HfMoZr6O16 (I222)

HfMoZr6O16 was modelled from HfTi3O8 (C222; itself made from TiO2 by substitution) by replacing Ti by Zr, then replacing 50% of the Hf by Mo in an ordered pattern. The last r2SCAN run on this cell left a force of 0.16 eV/Å, so it isn't at rest in the electronic state that this run found.

How was it computed?
The geometry is from r2SCAN (VASP, 520 eV cutoff) under symmetry constraints. Values from the machine-learned potential SevenNet-l3i5 follow a separate relaxation.

Computing times, on virtual CPUs of a shared Intel Xeon server
Method | k-points | One run
r2SCAN (VASP) | 6×6×6 | 17 min on 16 CPUs
PBE0 (VASP) | 3×3×3 | 69 min on 16 CPUs
SevenNet-l3i5 | n/a | 1.3 s on 1 CPU
One run is the wall time to compute the 24-atom cell from scratch, at fixed geometry with those k-points, plus any analysis of its bands, orbitals and charges, which differs between methods.

r2SCAN often misses the gap of magnetic compounds like this one. The spins were started parallel, and another order may lie lower. A review of the runs doubts the band gap from r2SCAN (VASP), as the run may have ended in a false, metastable or unconverged electronic or spin state.

What does the calculation predict?
Formation energy (eV/atom): r2SCAN gives −3.517
Spin moment per atom (μB): r2SCAN gives 0.08
Volume per atom (Å³): r2SCAN gives 14.12, SevenNet-l3i5 gives 14.65

It has no band gap in r2SCAN.

What is known of its stability?
At 0 K, SevenNet-l3i5 finds it unstable against strain. Its r2SCAN energy of mixing from HfZr3O8 and MoZr3O8 in the C222 structure is +3 meV/atom.

Where are the atoms?
{"space_group": "I222 (No. 23)", "abc_angstrom": [5.657, 10.55, 11.355], "angles": [90, 90, 90], "sites": [["O", "8k", 0.4943, 0.2018, 0.249], ["O", "8k", 0.2461, 0.0409, 0.3765], ["O", "8k", 0.7508, 0.0482, 0.1233], ["O", "4h", 0, 0.1982, 0.5], ["O", "4g", 0, 0.2018, 0], ["Zr", "8k", 0.248, 0.2485, 0.376], ["Zr", "4j", 0.5, 0, 0.2498], ["Mo", "2c", 0, 0, 0.5], ["Hf", "2a", 0, 0, 0]]}

Hf has 6 O at 2.05 to 2.13 Å; Zr has 6 O at 2.06 to 2.19 Å; Mo has 6 O at 2.02 to 2.09 Å.